Orthorhombic Ni2CuAl from first principles

Ni2CuAl was derived from Pt2CuAl (Pmmm) by replacing Pt by Ni.

How was it computed?
We optimised the atoms and lattice with plane-wave r2SCAN in our DFT code, keeping the symmetry. For comparison we relaxed it with the hybrid HSE06 (our DFT code).

Computing times, on virtual CPUs of a shared AMD EPYC server
Method | k-points | One run
r2SCAN (our DFT code) | 13×11×7 | 38 s on 1 CPU
TM (VASP) | 13×11×7 | not given
LAK (VASP) | 13×11×7 | not given
HSE06 (our DFT code) | 11×9×6 | 46 s on 2 CPUs
RPA@r2SCAN (VASP) | n/a | not given
One run is the wall time to compute the 4-atom cell from scratch, at fixed geometry with those k-points, plus any analysis of its bands, orbitals and charges, which differs between methods. The RPA's time for a cell covers about twenty starts of its program, on the primitive cell and several k-meshes, which count as one run.

The properties listed below are for a state with no moment on Ni. The plasma energy is the unscreened one, from the bands' slopes on the Fermi surface, which was sampled on a fine grid of its own, and not on the k-mesh. It is not the plasmon's energy, which is shifted by transitions between bands. Among metals that have been measured, Drude fits to optical data mostly come within 10% of such values for simple and noble metals. They are up to about 40% lower for transition metals and their compounds, and lower still for strongly correlated ones. The mean over directions is a root mean square. The resistivity is only the part that phonons cause in a perfect, ordered crystal, by the Boltzmann equation with harmonic phonons and no thermal expansion. In tests, half of 74 compounds measured 1.1 to 2 times r2SCAN's value, or 1.2 to 2.1 times PBEsol's, in part from their defects. A quarter measured more, carbides often several times as much, and a few about a third less than was computed. The mean over directions is the inverse of the mean conductivity, and is near a polycrystal's value. HSE06 tends to make a metal's bands too wide and its moments too large, so a GGA is often nearer to measurement.

Where are the atoms?
The crystal is orthorhombic (Pmmm). Its primitive cell in fractional coordinates:
a, b, c = 2.703, 3.151, 5.288 Å; α, β, γ = 90°, 90°, 90°
Al 0.5 0.5 0.5
Cu 0.5 0.5 0
Ni 0 0 0.2498
Ni 0 0 0.7502

What does the calculation predict?
Formation energy (eV/atom): r2SCAN gives −0.350, HSE06 gives −0.360
Volume per atom (Å³): r2SCAN gives 11.26, HSE06 gives 11.37
Resistivity from phonons at 300 K (mean over directions), in μΩ cm: r2SCAN gives 5.54
Drude plasma energy (mean over directions), in eV: r2SCAN gives 5.47

It has no band gap in r2SCAN. It has none in HSE06 either. The force field EAM has no result, as it relaxes the crystal to another structure.

What is known of its stability?
At 0 K, r2SCAN finds no imaginary vibration in a supercell of 160 atoms. The RPA's numerical error is about 5 meV per atom in a crystal with a clear gap and 15 in one without, or at times three times that, so it doesn't resolve smaller differences. Its formation energies count from magnetic elements whose own energies can be 0.1 to 0.2 eV per atom off. In RPA@r2SCAN (VASP), at the r2SCAN geometry, this crystal's formation energy from the elements is −0.333 eV/atom.